Relaxed structures: CeIrIn5

In CeIrIn5, one In atom in 20 (12-fold site) was replaced by Ga, Ag or Sn. All runs used one cell of 28 atoms, in which the atoms and the lattice relaxed.

Ga substituting for In (12-fold site) in CeIrIn5 (P4/mmm), 1 in 20, spin-polarized, relaxed in PBEsol:
{"group": "I4/mmm", "cell": {"a": 9.263, "c": 14.795}, "sites": [["Ce", "8h", 0.2466, 0.2466, 0.5], ["Ga", "2b", 0, 0, 0.5], ["In", "2a", 0, 0, 0], ["In", "4c", 0, 0.5, 0], ["In", "16n", 0, 0.2468, 0.3496], ["In", "16n", 0, 0.2509, 0.1501], ["Ir", "8f", 0.25, 0.25, 0.25]]}

Sn substituting for In (12-fold site) in CeIrIn5 (P4/mmm), 1 in 20, spin-polarized, relaxed in PBEsol:
{"group": "I4/mmm", "cell": {"a": 9.291, "c": 14.85}, "sites": [["Ce", "8h", 0.2475, 0.2475, 0.5], ["In", "2a", 0, 0, 0], ["In", "4c", 0, 0.5, 0], ["In", "16n", 0, 0.2489, 0.1496], ["In", "16n", 0, 0.2525, 0.3478], ["Ir", "8f", 0.25, 0.25, 0.25], ["Sn", "2b", 0, 0, 0.5]]}
